Relaxed structures: TaNb3As2P2

The amount of Si in TaNb3As2P2 was varied, by putting it in place of one As atom (next to 4 Nb and 2 Ta) in cells of 32 and 16 atoms. In each cell the atoms and the lattice relaxed.

TaNb3As2P2 (Pmm2), relaxed in PBEsol (VASP):
{"group": "Pmm2", "cell": {"a": 3.371, "b": 3.379, "c": 11.468}, "sites": [["As", "1b", 0, 0.5, 0.6715], ["As", "1d", 0.5, 0.5, 0.4138], ["Nb", "1b", 0, 0.5, 0.2414], ["Nb", "1c", 0.5, 0, 0.7583], ["Nb", "1d", 0.5, 0.5, 0.9996], ["P", "1a", 0, 0, 0.9211], ["P", "1c", 0.5, 0, 0.1636], ["Ta", "1a", 0, 0, 0.5003]]}

TaNb3As2P2 (Pmm2), relaxed in r2SCAN+rVV10 (VASP):
{"group": "Pmm2", "cell": {"a": 3.384, "b": 3.392, "c": 11.579}, "sites": [["As", "1b", 0, 0.5, 0.6709], ["As", "1d", 0.5, 0.5, 0.4141], ["Nb", "1b", 0, 0.5, 0.242], ["Nb", "1c", 0.5, 0, 0.7581], ["Nb", "1d", 0.5, 0.5, 0.9998], ["P", "1a", 0, 0, 0.9205], ["P", "1c", 0.5, 0, 0.1636], ["Ta", "1a", 0, 0, 0.5005]]}

TaNb3As2P2 (Pmm2), relaxed in PBE (CP2K):
{"group": "Pmm2", "cell": {"a": 3.403, "b": 3.41, "c": 11.632}, "sites": [["As", "1b", 0, 0.5, 0.6709], ["As", "1d", 0.5, 0.5, 0.4139], ["Nb", "1b", 0, 0.5, 0.2414], ["Nb", "1c", 0.5, 0, 0.7587], ["Nb", "1d", 0.5, 0.5, 0.9999], ["P", "1a", 0, 0, 0.9208], ["P", "1c", 0.5, 0, 0.1635], ["Ta", "1a", 0, 0, 0.5004]]}

Si substituting for As (next to 4 Nb and 2 Ta) in TaNb3As2P2 (Pmm2), 12.5% Si, relaxed in PBEsol (VASP):
{"group": "Fmm2", "cell": {"a": 6.771, "b": 13.469, "c": 22.867}, "sites": [["As", "4a", 0, 0, 0.0857], ["As", "8c", 0, 0.1247, 0.4575], ["As", "8c", 0, 0.1248, 0.9574], ["As", "8c", 0, 0.2495, 0.5856], ["Nb", "4a", 0, 0, 0.3711], ["Nb", "4a", 0, 0, 0.8711], ["Nb", "8c", 0, 0.1248, 0.2499], ["Nb", "8c", 0, 0.1252, 0.7499], ["Nb", "8c", 0, 0.2499, 0.8712], ["Nb", "16e", 0.2492, 0.1244, 0.6282], ["P", "8b", 0.25, 0.25, 0.2101], ["P", "8d", 0.249, 0, 0.7098], ["P", "16e", 0.2499, 0.125, 0.332], ["Si", "4a", 0, 0, 0.5856], ["Ta", "8b", 0.25, 0.25, 0.0002], ["Ta", "8d", 0.2485, 0, 0.5008]]}

Si substituting for As (next to 4 Nb and 2 Ta) in TaNb3As2P2 (Pmm2), 12.5% Si, relaxed in PBE (CP2K):
{"group": "Fmm2", "cell": {"a": 6.831, "b": 13.593, "c": 23.201}, "sites": [["As", "4a", 0, 0, 0.0854], ["As", "8c", 0, 0.1246, 0.9575], ["As", "8c", 0, 0.1248, 0.4575], ["As", "8c", 0, 0.2499, 0.5853], ["Nb", "4a", 0, 0, 0.3711], ["Nb", "4a", 0, 0, 0.871], ["Nb", "8c", 0, 0.1249, 0.2501], ["Nb", "8c", 0, 0.1252, 0.75], ["Nb", "8c", 0, 0.2499, 0.8712], ["Nb", "16e", 0.2484, 0.1241, 0.6284], ["P", "8b", 0.25, 0.25, 0.2099], ["P", "8d", 0.2491, 0, 0.7098], ["P", "16e", 0.2499, 0.125, 0.3319], ["Si", "4a", 0, 0, 0.5853], ["Ta", "8b", 0.25, 0.25, 0.0003], ["Ta", "8d", 0.2479, 0, 0.5011]]}

Si substituting for As (next to 4 Nb and 2 Ta) in TaNb3As2P2 (Pmm2), 25% Si, relaxed in PBEsol (VASP):
16
Lattice="3.3552 -3.3935 0 3.3552 3.3935 0 -3.3552 0 11.4229" pbc="T T T"
Nb 1.679 -1.697 0
Nb 5.032 -1.697 0
P 1.678 0 1.871
P 5.033 0 1.871
Nb 3.355 -1.697 2.764
Nb 3.355 1.697 2.772
As 1.677 -1.697 4.746
As 1.678 1.697 4.746
Ta 0 -0.01 5.731
Ta 3.355 0.01 5.731
Si 0 -1.697 7.668
As 0 1.697 7.668
Nb -1.678 0 8.631
Nb 1.678 0 8.631
P 0 0.005 10.5
P 3.355 -0.005 10.5

Si substituting for As (next to 4 Nb and 2 Ta) in TaNb3As2P2 (Pmm2), 25% Si, relaxed in r2SCAN+rVV10 (VASP):
16
Lattice="3.3699 -3.4049 0 3.3699 3.4049 0 -3.3699 0 11.536" pbc="T T T"
Nb 1.685 -1.702 0.003
Nb 1.684 1.702 0.003
P 1.685 0 1.89
P 5.055 0 1.89
Nb 3.37 -1.702 2.798
Nb 3.37 1.702 2.809
As 1.686 -1.702 4.797
As 1.684 1.702 4.797
Ta 0 -0.012 5.795
Ta 3.37 0.012 5.795
Si 0 -1.702 7.737
As 0 1.702 7.735
Nb -1.685 0 8.711
Nb 1.685 0 8.711
P 0 0.004 10.596
P 3.37 -0.004 10.596

Si substituting for As (next to 4 Nb and 2 Ta) in TaNb3As2P2 (Pmm2), 25% Si, relaxed in PBE (CP2K):
16
Lattice="3.3852 -3.4239 0 3.3852 3.4239 0 -3.3852 0 11.589" pbc="T T T"
Nb 1.693 -1.712 0.004
Nb 1.692 1.712 0.004
P 1.693 0 1.897
P 5.078 0 1.897
Nb 3.385 -1.712 2.803
Nb 3.385 1.712 2.813
As 1.695 -1.712 4.816
As 1.69 1.712 4.816
Ta 0 -0.015 5.822
Ta 3.385 0.015 5.822
Si 0 -1.712 7.773
As 0 1.712 7.769
Nb -1.693 0 8.759
Nb 1.693 0 8.759
P 0 0.005 10.649
P 3.385 -0.005 10.649
